Relaxed structures: InGaSb2

The amount of Se in InGaSb2 was varied, by putting it in place of one Sb atom (next to 3 Ga and 1 In) in cells of 36, 16 and 8 atoms. In each cell the atoms and the lattice relaxed.

Se substituting for Sb (next to 3 Ga and 1 In) in InGaSb2 (P3m1), 5.56% Se, relaxed in PBEsol (VASP):
{"group": "R3m", "cell": {"a": 13.382, "c": 21.94}, "sites": [["Ga", "9b", 0.2208, 0.1104, 0.9427], ["Ga", "9b", 0.2212, 0.1106, 0.6131], ["Ga", "9b", 0.2218, 0.1109, 0.2778], ["In", "3a", 0, 0, 0.113], ["In", "3a", 0, 0, 0.4474], ["In", "3a", 0, 0, 0.7817], ["In", "18c", 0.0011, 0.3358, 0.7791], ["Sb", "3a", 0, 0, 0.2413], ["Sb", "3a", 0, 0, 0.5757], ["Sb", "9b", 0.2208, 0.1104, 0.3987], ["Sb", "9b", 0.2208, 0.1104, 0.0638], ["Sb", "9b", 0.2219, 0.4439, 0.4014], ["Sb", "18c", 0.0005, 0.3336, 0.9077], ["Se", "3a", 0, 0, 0.9079]]}

Se substituting for Sb (next to 3 Ga and 1 In) in InGaSb2 (P3m1), 12.5% Se, relaxed in PBEsol (VASP):
16
Lattice="-4.4723 0.0084 -7.2543 4.4723 0.0084 -7.2543 4.4723 -7.7304 0.009" pbc="T T T"
Sb 2.236 -6.425 -11.666
Sb 0.018 -2.565 -11.668
Ga 4.48 -7.696 -10.893
Ga 2.236 -3.866 -10.827
Sb 4.464 -7.714 -8.218
Sb 2.236 -3.845 -8.165
In 2.236 -6.43 -7.151
In 6.708 -6.433 -7.211
In -0.043 -2.573 -7.227
In 4.515 -2.573 -7.227
Se 2.236 -6.436 -4.401
Sb -0.018 -2.574 -4.414
Ga 2.236 -3.881 -3.709
Ga 4.464 -7.704 -3.639
Sb 2.236 -3.893 -1.05
Sb 4.481 -7.723 -0.964

Se substituting for Sb (next to 3 Ga and 1 In) in InGaSb2 (P3m1), 25% Se, relaxed in PBEsol (VASP):
8
Lattice="4.5037 0 0 -2.2519 3.9004 0 0 0 14.1079" pbc="T T T"
In 2.252 1.3 0.152
Se 2.252 1.3 2.796
Ga 0 0 3.299
Sb 0 0 6.001
In 2.252 1.3 7.005
Sb 2.252 1.3 9.848
Ga 0 0 10.628
Sb 0 0 13.316
